LuAlZr2O7 (Imma)

This crystal was modelled from La2Zr2O7 (Fd-3m) by replacing 50% of the La by Lu in an ordered pattern, then replacing La by Al.

PBEsol: plane-wave DFT, gave the structure
r2SCAN0: hybrid DFT, at the PBEsol geometry
MACE-MPA-0: machine-learned potential, relaxed for itself

Computing times, on virtual CPUs of a shared Intel Xeon (Granite Rapids) server
Method | k-points | One run
PBEsol | 3×3×3 | 87 s on 1 CPU
r2SCAN | 3×3×3 | 81 s on 1 CPU
r2SCAN0 | 2×2×2 | 5.5 min on 1 CPU
MACE-MPA-0 | n/a | under 1 s on 1 CPU
One run is the wall time to compute the 22-atom cell from scratch, at fixed geometry with those k-points, plus any analysis of its bands, orbitals and charges, which differs between methods.

A machine-learned potential finds that this structure, once disturbed, distorts and gains at least 255 meV per atom.

data_LuAlZr2O7
_symmetry_space_group_name_H-M 'Imma'
_symmetry_Int_Tables_number 74
_cell_length_a 7.044
_cell_length_b 7.273
_cell_length_c 10.19
_cell_angle_alpha 90
_cell_angle_beta 90
_cell_angle_gamma 90
loop_
_atom_site_label
_atom_site_fract_x
_atom_site_fract_y
_atom_site_fract_z
O1 0 0.25 0.6626
O2 0 0.25 0.3588
O3 0 0.75 0.075
O4 0.2252 0.0172 0.1308
Zr1 0 0 0
Zr2 0.25 0.25 0.25
Lu1 0 0 0.5
Al1 0.25 0.25 0.75

Lu has 8 O at 2.32 to 2.46 Å; Zr has 6 O at 1.97 to 2.09 Å; Al has 8 O at 1.97 to 2.51 Å.

At 0 K, PBEsol finds it unstable, with imaginary vibration at the zone centre (down to 277i cm⁻¹).

Band gap (eV): PBEsol gives 1.03, r2SCAN0 gives 3.59
Formation energy (eV/atom): PBEsol gives −3.043, MACE-MPA-0 gives −3.103
Volume per atom (Å³): PBEsol gives 11.86, MACE-MPA-0 gives 12.43
Highest TO phonon at Γ (cm⁻¹): PBEsol gives 891, MACE-MPA-0 gives 858

In PBEsol the gap is nearly direct; the valence edge is mainly O p.